Relaxed structures: Pd2Al3

One point defect at a time was put into strained Pd2Al3: Al vacancy (11-fold site); Pd vacancy; Al-on-Pd antisite. The perfect cell has 30 atoms. Its lattice was held, and the atoms relaxed.

Pd2Al3 (C2/m), under -1.5% of biaxial strain in the (11-20) plane, relaxed in PBEsol (VASP):
{"group": "C2/m", "cell": {"a": 7.166, "b": 4.251, "c": 5.086, "beta": 90.0}, "sites": [["Al", "2a", 0, 0, 0], ["Al", "4i", 0.169, 0.5, 0.6446], ["Pd", "4i", 0.1665, 0.5, 0.1552]]}

A neutral Al vacancy (11-fold site) in Pd2Al3 (C2/m), under -1.5% of biaxial strain in the (11-20) plane, 30-atom cell, relaxed in PBEsol (VASP):
29
Lattice="0 -7.1662 0 0 3.5831 -6.3762 10.1725 0 0" pbc="T T T"
Pd 0.787 -1.199 -6.372
Al 3.282 -1.215 -6.368
Pd 4.278 1.199 -6.369
Al 5.16 -3.562 -6.343
Al 8.323 -1.255 -6.295
Pd 0.789 -4.776 -4.251
Al 8.332 -4.714 -4.251
Al 1.813 -2.375 -4.251
Pd 4.31 -2.385 -4.251
Pd 9.422 -2.392 -4.251
Al 5.21 -0.042 -4.251
Al 10.134 0.004 -4.251
Al 3.283 2.375 -4.251
Pd 5.864 2.355 -4.251
Al 5.16 -3.562 -2.159
Al 8.323 -1.255 -2.206
Al 1.797 -5.956 -2.125
Pd 4.278 -5.967 -2.132
Al 6.904 -5.951 -2.124
Al 10.131 -3.588 -2.123
Pd 0.787 -1.199 -2.129
Al 3.282 -1.215 -2.134
Pd 5.852 -1.166 -2.076
Pd 9.384 1.187 -2.124
Pd 5.852 -4.749 -0.05
Al 1.797 -2.373 -0.001
Al 6.904 -2.368 -0.002
Pd 9.384 -2.396 -0.002
Al 10.131 -0.004 -0.003

A neutral Pd vacancy in Pd2Al3 (C2/m), under -1.5% of biaxial strain in the (11-20) plane, 30-atom cell, relaxed in PBEsol (VASP):
29
Lattice="0 -7.1662 0 0 3.5831 -6.3762 10.1725 0 0" pbc="T T T"
Al 3.274 -1.22 -6.356
Pd 5.895 -1.197 -6.364
Pd 4.3 1.195 -6.373
Al 6.89 1.215 -6.372
Pd 9.38 1.195 -6.366
Al 0.004 -3.545 -6.302
Al 3.274 -4.769 -4.251
Pd 5.898 -4.759 -4.251
Al 1.721 -2.38 -4.251
Pd 4.288 -2.386 -4.251
Al 6.98 -2.361 -4.251
Al 10.13 -0.125 -4.251
Al 5.089 0.004 -4.251
Pd 0.771 2.367 -4.251
Al 8.388 2.382 -4.251
Al 0.004 -3.545 -2.199
Al 1.808 -5.956 -2.123
Al 6.89 -5.951 -2.13
Al 5.079 -3.581 -2.123
Pd 0.775 -1.189 -2.118
Al 3.274 -1.22 -2.145
Pd 5.895 -1.197 -2.138
Al 8.383 -1.206 -2.099
Pd 4.3 1.195 -2.129
Pd 9.38 1.195 -2.136
Al 5.079 -7.164 -0.002
Pd 0.775 -4.772 -0.007
Al 8.383 -4.789 -0.026
Al 1.808 -2.373 -0.002

A neutral Al-on-Pd antisite in Pd2Al3 (C2/m), under -1.5% of biaxial strain in the (11-20) plane, 30-atom cell, relaxed in PBEsol (VASP):
30
Lattice="0 -7.1662 0 0 3.5831 -6.3762 10.1725 0 0" pbc="T T T"
Pd 5.871 -1.198 -6.372
Pd 4.268 1.192 -6.375
Al 6.853 1.21 -6.375
Pd 9.362 1.196 -6.37
Pd 0.741 -1.245 -6.274
Pd 5.87 -4.773 -4.251
Pd 0.73 -4.643 -4.251
Al 1.917 -2.359 -4.251
Pd 4.328 -2.392 -4.251
Al 6.882 -2.373 -4.251
Al 9.459 -2.392 -4.251
Al 5.065 0.008 -4.251
Al 0.149 0.115 -4.251
Al 8.323 2.253 -4.251
Al 3.265 2.367 -4.251
Pd 0.741 -1.245 -2.228
Al 1.795 -5.955 -2.125
Al 6.853 -5.957 -2.127
Al 5.064 -3.588 -2.118
Al 3.271 -1.21 -2.117
Pd 5.871 -1.198 -2.13
Pd 4.268 1.192 -2.126
Pd 9.362 1.196 -2.131
Al 0.116 -3.636 -2.019
Al 8.329 -1.168 -2.033
Al 8.329 -4.752 -0.093
Al 0.116 -0.053 -0.107
Al 3.271 -4.793 -0.008
Al 1.795 -2.372 0
Al 5.064 -0.005 -0.008
